Zn4GeSi3As8 (P-4)

This crystal was derived from Zn4GeSi3N8 (P-4; itself made from Ga3AlN4 by substitution) by replacing N by As.

How was it computed?
VASP relaxed the cell in LDA, with PBE PAW potentials (Si, Zn, Ge_d, As), a 520 eV cutoff, Gaussian smearing of 0.02 eV. That geometry also served for the hybrid HSE06@PBE (GPAW). A copy was also relaxed with the machine-learned potential MACE-MPA-0+D3(BJ).

Computing times, on virtual CPUs of a shared server
Method | k-points | One run
LDA (VASP) | 5×5×3 | not given
r2SCAN (VASP) | 5×5×3 | not given
HSE06@PBE (GPAW) | 3×3×2 | 2.6 min on 6 CPUs
MACE-MPA-0+D3(BJ) | n/a | under 1 s on 1 CPU
One run is the wall time to compute the 16-atom cell from scratch, at fixed geometry with those k-points, plus any analysis of its bands, orbitals and charges, which differs between methods.

Where are the atoms?
The crystal is tetragonal (P-4). Its primitive cell in POSCAR format:
Zn4GeSi3As8
1.0
0 -3.9342 -3.9342
0 -3.9342 3.9342
-10.928 0 0
As Si Zn Ge
8 3 4 1
Direct
0.2548 0.7531 0.3715
0.7452 0.2469 0.3715
0.2586 0.2492 0.1239
0.7414 0.7508 0.1239
0.2492 0.7414 0.8761
0.7508 0.2586 0.8761
0.2469 0.2548 0.6285
0.7531 0.7452 0.6285
0.5 0 0.2484
0.5 0.5 0
0 0.5 0.7516
0 0 0
0 0.5 0.2476
0.5 0 0.7524
0.5 0.5 0.5
0 0 0.5

What does the calculation predict?
Property | LDA | HSE06@PBE | MACE-MPA-0+D3(BJ)
Band gap (eV) | 0.71 | 1.49 | n/a
Formation energy (eV/atom) | −0.162 | n/a | −0.150
Volume per atom (Å³) | 21.14 | n/a | 21.78
Bulk modulus (GPa) | n/a | n/a | 76

In LDA the gap is indirect; the valence edge is mainly As p; the conduction edge is mainly Ge s, As p and As s.

What is known of its stability?
At 0 K, MACE-MPA-0+D3(BJ) finds no imaginary vibration in a supercell of 64 atoms.